Relaxed structures: BaZrO3

The amount of C in BaZrO3 was varied, by putting it in place of one O atom (6-fold site) in cells of 40 and 10 atoms. In each cell the atoms and the lattice relaxed.

BaZrO3 (I4/mcm), relaxed in LDA (GPAW):
{"group": "I4/mcm", "cell": {"a": 5.849, "c": 8.29}, "sites": [["Ba", "4b", 0, 0.5, 0.25], ["O", "4a", 0, 0, 0.25], ["O", "8h", 0.2341, 0.2659, 0.5], ["Zr", "4c", 0, 0, 0]]}

C substituting for O (6-fold site) in BaZrO3 (I4/mcm), 4.17% C, spin-polarized, relaxed in r2SCAN (our DFT code):
{"group": "I422", "cell": {"a": 8.393, "c": 17.091}, "sites": [["Ba", "8g", 0.2491, 0.2491, 0.5], ["Ba", "8j", 0.2494, 0.2506, 0.25], ["C", "2a", 0, 0, 0], ["O", "2b", 0, 0, 0.5], ["O", "4c", 0, 0.5, 0], ["O", "4d", 0, 0.5, 0.25], ["O", "4e", 0, 0, 0.2553], ["O", "16k", 0.0144, 0.2501, 0.8715], ["O", "16k", 0.0145, 0.2504, 0.3767], ["Zr", "4e", 0, 0, 0.1329], ["Zr", "4e", 0, 0, 0.377], ["Zr", "8f", 0, 0.5, 0.1253]]}

C substituting for O (6-fold site) in BaZrO3 (I4/mcm), 4.17% C, spin-polarized, relaxed in PBEsol (VASP):
{"group": "I422", "cell": {"a": 8.328, "c": 17.02}, "sites": [["Ba", "8g", 0.2498, 0.2498, 0.5], ["Ba", "8j", 0.2489, 0.2511, 0.25], ["C", "2a", 0, 0, 0], ["O", "2b", 0, 0, 0.5], ["O", "4c", 0, 0.5, 0], ["O", "4d", 0, 0.5, 0.25], ["O", "4e", 0, 0, 0.2552], ["O", "16k", 0.0271, 0.25, 0.872], ["O", "16k", 0.0275, 0.2504, 0.3765], ["Zr", "4e", 0, 0, 0.1326], ["Zr", "4e", 0, 0, 0.3771], ["Zr", "8f", 0, 0.5, 0.1251]]}

C substituting for O (6-fold site) in BaZrO3 (I4/mcm), 16.7% C, spin-polarized, relaxed in r2SCAN (our DFT code):
{"group": "I422", "cell": {"a": 5.912, "c": 8.922}, "sites": [["Ba", "4c", 0, 0.5, 0], ["C", "2b", 0, 0, 0.5], ["O", "2a", 0, 0, 0], ["O", "8j", 0.2236, 0.2764, 0.75], ["Zr", "4e", 0, 0, 0.2393]]}

C substituting for O (6-fold site) in BaZrO3 (I4/mcm), 16.7% C, spin-polarized, relaxed in PBEsol (VASP):
{"group": "I422", "cell": {"a": 5.876, "c": 8.795}, "sites": [["Ba", "4c", 0, 0.5, 0], ["C", "2b", 0, 0, 0.5], ["O", "2a", 0, 0, 0], ["O", "8j", 0.2181, 0.2819, 0.75], ["Zr", "4e", 0, 0, 0.2403]]}

C substituting for O (6-fold site) in BaZrO3 (I4/mcm), 16.7% C, spin-polarized, relaxed in LDA (GPAW):
{"group": "I422", "cell": {"a": 5.829, "c": 8.673}, "sites": [["Ba", "4c", 0, 0.5, 0], ["C", "2b", 0, 0, 0.5], ["O", "2a", 0, 0, 0], ["O", "8j", 0.2245, 0.2755, 0.75], ["Zr", "4e", 0, 0, 0.2406]]}

C substituting for O (6-fold site) in BaZrO3 (I4/mcm), 16.7% C, spin-polarized, relaxed in LAK (VASP) (doubtful):
{"group": "I422", "cell": {"a": 5.97, "c": 8.99}, "sites": [["Ba", "4c", 0, 0.5, 0], ["C", "2b", 0, 0, 0.5], ["O", "2a", 0, 0, 0], ["O", "8j", 0.2267, 0.2733, 0.75], ["Zr", "4e", 0, 0, 0.2397]]}
